Relaxed structures: LaSe

Hydrostatic pressure was applied to LaSe. The atoms and the lattice relaxed at each pressure.

LaSe (Fm-3m), at 1.5 GPa, relaxed in PBE (GPAW):
{"group": "Fm-3m", "cell": {"a": 6.062}, "sites": [["La", "4a", 0, 0, 0], ["Se", "4b", 0, 0, 0.5]]}

LaSe (Fm-3m), at 3 GPa, relaxed in PBE (GPAW):
{"group": "Fm-3m", "cell": {"a": 6.024}, "sites": [["La", "4a", 0, 0, 0], ["Se", "4b", 0, 0, 0.5]]}

LaSe (Fm-3m), at 6 GPa, relaxed in PBE (GPAW):
{"group": "Fm-3m", "cell": {"a": 5.957}, "sites": [["La", "4a", 0, 0, 0], ["Se", "4b", 0, 0, 0.5]]}
